Relaxed structures: Ta2O5

Biaxial strain was applied to Ta2O5 in the (001) plane. Positive strain is tensile. The atoms and the rest of the lattice relaxed, so that the only stress is the imposed one.

Ta2O5 (Pmmn), -1% biaxial strain in the (001) plane, relaxed in PBE (VASP):
{"group": "Pmmn", "origin": 2, "cell": {"a": 3.831, "b": 12.995, "c": 3.93}, "sites": [["O", "2a", 0.25, 0.25, 0.9908], ["O", "4e", 0.25, 0.1019, 0.4854], ["O", "4e", 0.25, 0.5649, 0.0041], ["Ta", "4e", 0.25, 0.104, 0.9579]]}

Ta2O5 (Pmmn), -0.5% biaxial strain in the (001) plane, relaxed in PBE (VASP):
{"group": "Pmmn", "origin": 2, "cell": {"a": 3.85, "b": 13.06, "c": 3.917}, "sites": [["O", "2a", 0.25, 0.25, 0.9928], ["O", "4e", 0.25, 0.1018, 0.4888], ["O", "4e", 0.25, 0.5649, 0.0033], ["Ta", "4e", 0.25, 0.1041, 0.9661]]}

Ta2O5 (Pmmn), +0.5% biaxial strain in the (001) plane, relaxed in PBE (VASP):
{"group": "Pmmn", "origin": 2, "cell": {"a": 3.889, "b": 13.192, "c": 3.896}, "sites": [["O", "2a", 0.25, 0.25, 0.9964], ["O", "4e", 0.25, 0.1015, 0.4949], ["O", "4e", 0.25, 0.565, 0.0016], ["Ta", "4e", 0.25, 0.1043, 0.9825]]}

Ta2O5 (Pmmn), +1% biaxial strain in the (001) plane, relaxed in PBE (VASP):
{"group": "Pmmn", "origin": 2, "cell": {"a": 3.908, "b": 13.257, "c": 3.887}, "sites": [["O", "2a", 0.25, 0.25, 0.9996], ["O", "4e", 0.25, 0.1014, 0.4995], ["O", "4e", 0.25, 0.565, 0.0002], ["Ta", "4e", 0.25, 0.1044, 0.9982]]}

Ta2O5 (Pmmn), +1% biaxial strain in the (001) plane, other dimensions held, relaxed in PBE (VASP):
{"group": "Pmmn", "origin": 2, "cell": {"a": 3.908, "b": 13.257, "c": 3.906}, "sites": [["O", "2a", 0.25, 0.25, 0.9963], ["O", "4e", 0.25, 0.1017, 0.4954], ["O", "4e", 0.25, 0.5649, 0.0017], ["Ta", "4e", 0.25, 0.1044, 0.9812]]}
